Cubic Mg4Ag3PdSb4 from first principles

Mg4Ag3PdSb4 was modelled from MgPdSb (F-43m) by replacing 75% of the Pd by Ag in an ordered pattern.

How was it computed?
The geometry is from PBEsol (VASP, 450 eV cutoff) under symmetry constraints. Values from the machine-learned potential PET-OMAD-S follow a separate relaxation.

Computing times, on virtual CPUs of a shared Intel Xeon server
Method | k-points | One run
PBEsol (VASP) | 6×6×6 | 1.9 min on 1 CPU
PET-OMAD-S | n/a | under 1 s on 1 CPU
One run is the wall time to compute the 12-atom cell from scratch, at fixed geometry with those k-points, plus any analysis of its bands, orbitals and charges, which differs between methods.

The thermal expansion is from quasi-harmonic theory to first order, for the perfect crystal. Against 85 measured crystals, PBEsol's mean coefficient was typically 8% off in insulators and 12% in metals, mostly too low, and one time in ten a quarter off or more. The phonons were computed in supercells, with k-meshes of their own and a smearing of 0.3 eV. The learned potential's expansion is only a rough guide: typically 10% off PBEsol's, and at times a third or more. A metal's electrons add a small part, which the learned potential leaves out. The heat capacity is that of harmonic phonons and any free electrons at the static lattice, with the work of expansion. Against 97 measured crystals, PBEsol's heat capacity was typically 1.5% off, and one time in ten 5% or more.

What does the calculation predict?
Property | PBEsol | PET-OMAD-S
Formation energy (eV/atom) | −0.365 | −0.348
Volume per atom (Å³) | 21.96 | 22.00
Mean linear thermal expansion coefficient at 300 K (10⁻⁶/K) | 15.1 | 17.8
Heat capacity at constant pressure at 300 K (J/(K·mol of atoms)) | 24.6 | 24.7

It has no band gap in PBEsol.

What is known of its stability?
At 0 K, PBEsol finds no imaginary vibration at the zone centre. Its PBEsol energy of mixing from MgPdSb and MgAgSb in the F-43m structure is −16 meV/atom.

Where are the atoms?
The crystal is cubic (P-43m). Its primitive cell in extended XYZ format, in Å:
12
Lattice="0 0 6.4115 6.4115 0 0 0 6.4115 0" pbc="T T T"
Mg 3.162 3.249 3.162
Mg 0.044 6.368 3.162
Mg 3.162 6.368 0.044
Mg 0.044 3.249 0.044
Ag 4.809 4.809 4.809
Ag 1.603 1.603 4.809
Ag 4.809 1.603 1.603
Pd 1.603 4.809 1.603
Sb 0.022 6.389 0.022
Sb 3.184 3.228 0.022
Sb 0.022 3.228 3.184
Sb 3.184 6.389 3.184